Relaxed structures: Y2ScN3

The amount of Se in Y2ScN3 was varied, by putting it in place of one N atom (site 2 of 2) in cells of 54, 30 and 12 atoms. In each cell the atoms and the lattice relaxed.

Y2ScN3 (Immm), relaxed in SCAN (VASP):
{"group": "Immm", "cell": {"a": 3.365, "b": 4.787, "c": 10.12}, "sites": [["N", "2d", 0, 0.5, 0], ["N", "4j", 0, 0.5, 0.3421], ["Sc", "2a", 0, 0, 0], ["Y", "4i", 0, 0, 0.3347]]}

Se substituting for N (site 2 of 2) in Y2ScN3 (Immm), 3.7% Se, relaxed in r2SCAN (our DFT code):
{"group": "Imm2", "cell": {"a": 10.174, "b": 14.497, "c": 10.192}, "sites": [["N", "2b", 0, 0.5, 0.0004], ["N", "2b", 0, 0.5, 0.3344], ["N", "4c", 0.1634, 0, 0.1543], ["N", "4c", 0.1649, 0, 0.5016], ["N", "4c", 0.1654, 0, 0.8415], ["N", "4d", 0, 0.164, 0.6589], ["N", "4d", 0, 0.1664, 0.3416], ["N", "4d", 0, 0.1677, 0.9999], ["N", "8e", 0.1667, 0.3334, 0.1579], ["N", "8e", 0.1676, 0.3327, 0.8425], ["N", "8e", 0.1685, 0.3304, 0.499], ["Sc", "2a", 0, 0, 0.0032], ["Sc", "4c", 0.1882, 0.5, 0.4882], ["Sc", "4d", 0, 0.3326, 0.0014], ["Sc", "8e", 0.1685, 0.1674, 0.4992], ["Se", "2b", 0, 0.5, 0.652], ["Y", "2a", 0, 0, 0.3348], ["Y", "2a", 0, 0, 0.6651], ["Y", "4c", 0.1652, 0.5, 0.1667], ["Y", "4c", 0.1755, 0.5, 0.8476], ["Y", "4d", 0, 0.3193, 0.6665], ["Y", "4d", 0, 0.3342, 0.3358], ["Y", "8e", 0.1662, 0.1674, 0.1662], ["Y", "8e", 0.167, 0.1673, 0.8357]]}

Se substituting for N (site 2 of 2) in Y2ScN3 (Immm), 3.7% Se, relaxed in PBEsol (our DFT code):
{"group": "Imm2", "cell": {"a": 10.095, "b": 14.378, "c": 10.111}, "sites": [["N", "2b", 0, 0.5, 0.0003], ["N", "2b", 0, 0.5, 0.3348], ["N", "4c", 0.1636, 0, 0.1546], ["N", "4c", 0.1648, 0, 0.5018], ["N", "4c", 0.165, 0, 0.8411], ["N", "4d", 0, 0.1638, 0.6589], ["N", "4d", 0, 0.1664, 0.3416], ["N", "4d", 0, 0.1677, 0.9999], ["N", "8e", 0.1667, 0.3334, 0.158], ["N", "8e", 0.1676, 0.3328, 0.8424], ["N", "8e", 0.1684, 0.3307, 0.4992], ["Sc", "2a", 0, 0, 0.0028], ["Sc", "4c", 0.1876, 0.5, 0.4883], ["Sc", "4d", 0, 0.3326, 0.0014], ["Sc", "8e", 0.1683, 0.1672, 0.4993], ["Se", "2b", 0, 0.5, 0.6518], ["Y", "2a", 0, 0, 0.3346], ["Y", "2a", 0, 0, 0.6653], ["Y", "4c", 0.1654, 0.5, 0.1668], ["Y", "4c", 0.1753, 0.5, 0.847], ["Y", "4d", 0, 0.3196, 0.6667], ["Y", "4d", 0, 0.334, 0.3355], ["Y", "8e", 0.1662, 0.1673, 0.1664], ["Y", "8e", 0.167, 0.1672, 0.8354]]}

Se substituting for N (site 2 of 2) in Y2ScN3 (Immm), 6.67% Se, relaxed in r2SCAN (our DFT code):
30
Lattice="-5.111 -2.4251 -5.1177 -5.111 -2.4251 5.1177 -6.8337 4.8904 0" pbc="T T T"
N -6.789 -2.43 -3.53
N -10.25 2.508 -3.491
Y -6.822 -0.001 -3.409
Y -10.26 0.239 -3.41
Y -5.11 -2.372 -1.658
N -5.117 0.012 -1.709
Y -8.534 2.457 -1.69
Y -8.426 -2.458 -1.571
N -11.941 0.042 -1.607
N -8.552 0.035 -1.619
Sc -3.171 -0.08 -0.099
Sc -7.063 0.104 -0.099
Sc -10.197 -4.807 -0.004
N -6.806 -2.507 0.016
N -10.228 -2.413 -0.004
N -13.649 -2.319 0.016
Sc -13.645 0.032 -0.014
Sc -10.258 -0.019 -0.004
N -6.853 2.428 -0.011
N -10.214 2.486 -0.011
N -11.928 -0.019 1.627
N -8.555 0.029 1.588
Se -5.117 0.012 1.554
Y -8.522 -2.4 1.708
Y -11.918 2.25 1.708
Y -8.534 2.457 1.708
N -6.793 -2.436 3.498
Y -10.234 -0.028 3.46
Y -6.918 0.057 3.547
N -10.237 2.448 3.511

Se substituting for N (site 2 of 2) in Y2ScN3 (Immm), 6.67% Se, relaxed in PBEsol (our DFT code):
30
Lattice="-5.071 -2.405 -5.0761 -5.071 -2.405 5.0761 -6.779 4.8473 0" pbc="T T T"
N -6.736 -2.41 -3.498
N -10.168 2.488 -3.462
Y -6.77 -0.004 -3.38
Y -10.181 0.232 -3.379
N -5.076 0.011 -1.688
Y -8.466 2.435 -1.679
Y -8.362 -2.436 -1.564
Y -5.07 -2.356 -1.647
N -11.848 0.04 -1.595
N -8.488 0.031 -1.611
Sc -3.153 -0.071 -0.1
Sc -6.999 0.093 -0.1
Sc -10.119 -4.77 -0.004
N -6.751 -2.478 0.019
N -10.147 -2.394 -0.004
N -13.544 -2.309 0.019
Sc -13.537 0.03 -0.01
Sc -10.176 -0.018 -0.004
N -6.798 2.409 -0.01
N -10.134 2.461 -0.01
Se -5.076 0.011 1.539
N -11.835 -0.024 1.614
N -8.488 0.027 1.578
Y -8.453 -2.379 1.696
Y -11.821 2.233 1.697
Y -8.466 2.435 1.695
Y -10.154 -0.027 3.429
N -6.735 -2.414 3.465
Y -6.862 0.053 3.513
N -10.155 2.425 3.482

Se substituting for N (site 2 of 2) in Y2ScN3 (Immm), 16.7% Se, relaxed in r2SCAN (our DFT code):
12
Lattice="-1.7394 -2.5019 -5.2388 1.7394 2.5019 -5.2388 3.4363 -4.9738 0" pbc="T T T"
Y 1.711 -2.275 -8.722
N -0.011 -2.494 -6.888
N 3.447 -2.479 -6.922
Y 0.066 0.087 -6.796
Sc 1.563 -2.553 -5.397
Sc -1.584 -2.436 -5.397
N 1.708 -4.981 -5.255
N 1.729 0.007 -5.204
N -0.011 -2.494 -3.638
Se 3.447 -2.479 -3.605
Y 0.007 -0.212 -3.483
Y 1.652 -2.574 -1.558

Se substituting for N (site 2 of 2) in Y2ScN3 (Immm), 16.7% Se, relaxed in PBEsol (our DFT code):
12
Lattice="-1.7249 -2.4795 -5.1925 1.7249 2.4795 -5.1925 3.4081 -4.9296 0" pbc="T T T"
Y 1.698 -2.26 -8.642
N 3.418 -2.457 -6.858
N -0.01 -2.472 -6.835
Y 0.066 0.079 -6.743
Sc 1.553 -2.527 -5.346
Sc -1.574 -2.418 -5.346
N 1.694 -4.937 -5.207
N 1.714 0.007 -5.152
N -0.01 -2.472 -3.603
Se 3.418 -2.457 -3.576
Y 0.006 -0.205 -3.45
Y 1.638 -2.544 -1.551

Se substituting for N (site 2 of 2) in Y2ScN3 (Immm), 16.7% Se, relaxed in SCAN (VASP):
12
Lattice="-1.7383 -2.4992 -5.2352 1.7383 2.4992 -5.2352 3.4363 -4.9699 0" pbc="T T T"
Y 1.71 -2.274 -8.717
N -0.01 -2.492 -6.887
N 3.446 -2.478 -6.919
Y 0.068 0.087 -6.795
Sc 1.565 -2.548 -5.393
Sc -1.585 -2.436 -5.393
N 1.708 -4.977 -5.252
N 1.728 0.007 -5.2
N -0.01 -2.492 -3.623
Se 3.446 -2.478 -3.6
Y 0.008 -0.211 -3.482
Y 1.65 -2.572 -1.56
